Relaxed structures: Mo3Ir2Ni

In Mo3Ir2Ni, a fraction x of the Mo atoms was replaced by W. Every composition used one cell of 12 atoms with 6 of these sites, and the atoms and the lattice relaxed.

Mo3Ir2Ni (Amm2), relaxed in r2SCAN:
{"group": "Amm2", "cell": {"a": 13.119, "b": 2.743, "c": 4.758}, "sites": [["Ir", "4c", 0.3295, 0, 0.667], ["Mo", "2b", 0.5, 0, 0.3331], ["Mo", "4c", 0.159, 0, 0.3333], ["Ni", "2a", 0, 0, 0.6663]]}

Mo3Ir2Ni (Amm2), relaxed in PBEsol:
{"group": "Amm2", "cell": {"a": 13.043, "b": 2.732, "c": 4.736}, "sites": [["Ir", "4c", 0.3294, 0, 0.667], ["Mo", "2b", 0.5, 0, 0.333], ["Mo", "4c", 0.159, 0, 0.3333], ["Ni", "2a", 0, 0, 0.6663]]}

Mo5WIr4Ni2 (Cm), relaxed in PBEsol:
{"group": "Cm", "cell": {"a": 26.525, "b": 2.734, "c": 4.744, "beta": 100.3}, "sites": [["Ir", "2a", 0.1647, 0.5, 0.3317], ["Ir", "2a", 0.1648, 0, 0.8318], ["Ir", "2a", 0.3353, 0, 0.0022], ["Ir", "2a", 0.3353, 0.5, 0.5023], ["Mo", "2a", 0.0794, 0.5, 0.9121], ["Mo", "2a", 0.25, 0, 0.583], ["Mo", "2a", 0.2502, 0.5, 0.0832], ["Mo", "2a", 0.4203, 0.5, 0.2537], ["Mo", "2a", 0.4205, 0, 0.7538], ["Ni", "2a", 0.0001, 0.5, 0.1684], ["Ni", "2a", 0.4999, 0.5, 0.6642], ["W", "2a", 0.0795, 0, 0.4136]]}

Mo3W3Ir4Ni2 (Imm2), relaxed in PBEsol:
{"group": "Imm2", "cell": {"a": 2.739, "b": 26.115, "c": 4.759}, "sites": [["Ir", "4d", 0, 0.0855, 0.333], ["Ir", "4d", 0, 0.4148, 0.333], ["Mo", "2b", 0, 0.5, 0.6676], ["Mo", "4d", 0, 0.1704, 0.6673], ["Ni", "4d", 0, 0.2498, 0.3341], ["W", "2a", 0, 0, 0.6659], ["W", "4d", 0, 0.3293, 0.6658]]}

MoW5Ir4Ni2 (Cm), relaxed in PBEsol:
{"group": "Cm", "cell": {"a": 26.57, "b": 2.745, "c": 4.769, "beta": 100.34}, "sites": [["Ir", "2a", 0.1646, 0, 0.8316], ["Ir", "2a", 0.1647, 0.5, 0.3316], ["Ir", "2a", 0.3354, 0.5, 0.5022], ["Ir", "2a", 0.3354, 0, 0.0022], ["Mo", "2a", 0.4206, 0, 0.7534], ["Ni", "2a", 0.0001, 0, 0.664], ["Ni", "2a", 0.4999, 0, 0.1681], ["W", "2a", 0.0792, 0.5, 0.9128], ["W", "2a", 0.0794, 0, 0.4129], ["W", "2a", 0.25, 0, 0.5832], ["W", "2a", 0.2502, 0.5, 0.0833], ["W", "2a", 0.4206, 0.5, 0.2547]]}

W3Ir2Ni (Amm2), relaxed in r2SCAN:
{"group": "Amm2", "cell": {"a": 13.141, "b": 2.757, "c": 4.788}, "sites": [["Ir", "4c", 0.3294, 0, 0.667], ["Ni", "2a", 0, 0, 0.6661], ["W", "2b", 0.5, 0, 0.3331], ["W", "4c", 0.1588, 0, 0.3334]]}

W3Ir2Ni (Amm2), relaxed in PBEsol:
{"group": "Amm2", "cell": {"a": 13.077, "b": 2.747, "c": 4.774}, "sites": [["Ir", "4c", 0.3293, 0, 0.6669], ["Ni", "2a", 0, 0, 0.666], ["W", "2b", 0.5, 0, 0.3332], ["W", "4c", 0.1588, 0, 0.3335]]}
